Relaxed structures: Ti5Te8

One point defect at a time was put into Ti5Te8: Te vacancy (site 1 of 3); Te vacancy (site 2 of 3); Ti interstitial. The perfect cell has 26 atoms. Its lattice was held, and the atoms relaxed.

A neutral Te vacancy (site 1 of 3) in Ti5Te8 (C2/m), 26-atom cell, relaxed in r2SCAN:
25
Lattice="0 7.8348 0 -6.3429 0 6.7687 6.4759 0 6.7312" pbc="T T T"
Te -1.376 3.917 2.202
Ti -3.269 2.509 3.506
Ti -3.269 5.325 3.506
Te 1.419 0 4.321
Te 1.723 3.917 4.509
Te -1.505 1.954 5.583
Te -1.505 5.881 5.583
Te 4.86 1.922 5.652
Te 4.86 5.913 5.652
Ti 3.058 0 6.327
Ti -3.091 3.917 6.783
Ti 0.092 3.917 6.78
Ti -3.138 0 6.913
Ti 3.213 3.917 6.928
Te -4.833 1.941 7.932
Te 1.667 1.885 7.941
Te -4.833 5.894 7.932
Te 1.667 5.95 7.941
Te -1.369 0 9.003
Te -1.498 3.917 9.085
Ti -3.091 1.806 10.067
Ti -3.091 6.029 10.067
Te 2.06 0 11.102
Te 1.382 3.917 11.503
Ti 0.413 0 13.167

A neutral Te vacancy (site 1 of 3) in Ti5Te8 (C2/m), 26-atom cell, relaxed in PBEsol:
25
Lattice="0 7.6376 0 -6.244 0 6.6159 6.3655 0 6.5704" pbc="T T T"
Te -1.296 3.819 2.194
Ti -3.214 2.382 3.41
Ti -3.214 5.256 3.41
Te 1.374 0 4.251
Te 1.674 3.819 4.379
Te -1.45 1.867 5.436
Te -1.45 5.77 5.436
Te 4.811 1.946 5.495
Te 4.811 5.691 5.495
Ti 3.081 0 6.2
Ti -3.048 3.819 6.617
Ti 0.096 3.819 6.606
Ti -3.088 0 6.782
Ti 3.166 3.819 6.826
Te 1.592 1.802 7.754
Te -4.811 1.915 7.76
Te -4.811 5.722 7.76
Te 1.592 5.836 7.754
Te -1.28 0 8.792
Te -1.424 3.819 8.878
Ti -3.045 1.761 9.813
Ti -3.045 5.877 9.813
Te 1.935 0 10.853
Te 1.335 3.819 11.195
Ti 0.283 0 12.907

A neutral Te vacancy (site 2 of 3) in Ti5Te8 (C2/m), 26-atom cell, relaxed in r2SCAN:
25
Lattice="0 7.8348 0 -6.3429 0 6.7687 6.4759 0 6.7312" pbc="T T T"
Te -1.53 3.917 2.227
Te -1.427 0 2.446
Ti -3.174 2.125 3.447
Ti -3.174 5.71 3.447
Te 1.627 3.917 4.392
Te -1.456 1.894 5.614
Te 4.739 1.918 5.553
Te -1.456 5.941 5.614
Te 4.739 5.917 5.553
Ti 6.426 0 6.743
Ti -3.009 3.917 6.655
Ti 0.167 3.917 6.656
Ti 3.171 3.917 6.833
Ti -3.262 0 6.86
Ti 3.474 0 7.075
Te 1.616 1.883 7.92
Te -4.84 2.039 7.872
Te -4.84 5.796 7.872
Te 1.616 5.952 7.92
Te -1.272 3.917 8.96
Te -1.614 0 9.061
Ti -3.014 2.208 9.878
Ti -3.014 5.627 9.878
Te 1.719 0 11.231
Te 1.613 3.917 11.292

A neutral Te vacancy (site 2 of 3) in Ti5Te8 (C2/m), 26-atom cell, relaxed in PBEsol:
25
Lattice="0 7.6376 0 -6.244 0 6.6159 6.3655 0 6.5704" pbc="T T T"
Te -1.42 3.819 2.222
Te -1.372 0 2.421
Ti -3.135 2.057 3.368
Ti -3.135 5.581 3.368
Te 1.64 3.819 4.269
Te 4.654 1.894 5.403
Te 4.654 5.743 5.403
Te -1.41 1.826 5.479
Te -1.41 5.811 5.479
Ti -2.98 3.819 6.508
Ti 0.168 3.819 6.479
Ti 6.298 0 6.579
Ti -3.199 0 6.716
Ti 3.14 3.819 6.78
Ti 3.39 0 6.927
Te -4.824 2.011 7.682
Te -4.824 5.626 7.682
Te 1.53 1.818 7.759
Te 1.53 5.819 7.759
Te -1.42 0 8.798
Te -1.246 3.819 8.772
Ti -2.973 2.05 9.595
Ti -2.973 5.587 9.595
Te 1.622 0 10.956
Te 1.507 3.819 11.033

A neutral Ti interstitial in Ti5Te8 (C2/m), 26-atom cell, relaxed in r2SCAN:
{"group": "P-1", "cell": {"a": 7.835, "b": 9.276, "c": 9.341, "alpha": 92.97, "beta": 90.0, "gamma": 90.0}, "sites": [["Te", "2i", 0.0072, 0.7041, 0.5491], ["Te", "2i", 0.0077, 0.7828, 0.9595], ["Te", "2i", 0.2487, 0.5475, 0.213], ["Te", "2i", 0.2495, 0.4691, 0.7986], ["Te", "2i", 0.2547, 0.9523, 0.2903], ["Te", "2i", 0.26, 0.027, 0.6998], ["Te", "2i", 0.4911, 0.7216, 0.5514], ["Te", "2i", 0.4959, 0.7857, 0.9628], ["Ti", "1b", 0, 0, 0.5], ["Ti", "2i", 0.0288, 0.2453, 0.7432], ["Ti", "2i", 0.2439, 0.0159, 0.9964], ["Ti", "2i", 0.2485, 0.2479, 0.2447], ["Ti", "2i", 0.271, 0.4852, 0.5037], ["Ti", "2i", 0.4755, 0.2586, 0.7417]]}

A neutral Ti interstitial in Ti5Te8 (C2/m), 26-atom cell, relaxed in PBEsol:
{"group": "P-1", "cell": {"a": 7.638, "b": 9.097, "c": 9.148, "alpha": 92.56, "beta": 90.0, "gamma": 90.0}, "sites": [["Te", "2i", 0.0108, 0.7816, 0.9568], ["Te", "2i", 0.0113, 0.7011, 0.5471], ["Te", "2i", 0.2459, 0.5447, 0.2084], ["Te", "2i", 0.2508, 0.4765, 0.8059], ["Te", "2i", 0.2555, 0.9496, 0.2906], ["Te", "2i", 0.264, 0.0235, 0.6971], ["Te", "2i", 0.4886, 0.7279, 0.5531], ["Te", "2i", 0.4928, 0.7795, 0.9577], ["Ti", "1b", 0, 0, 0.5], ["Ti", "2i", 0.0336, 0.2473, 0.7469], ["Ti", "2i", 0.2449, 0.2458, 0.2491], ["Ti", "2i", 0.2494, 0.0159, 0.9944], ["Ti", "2i", 0.277, 0.486, 0.5058], ["Ti", "2i", 0.4766, 0.2602, 0.7438]]}
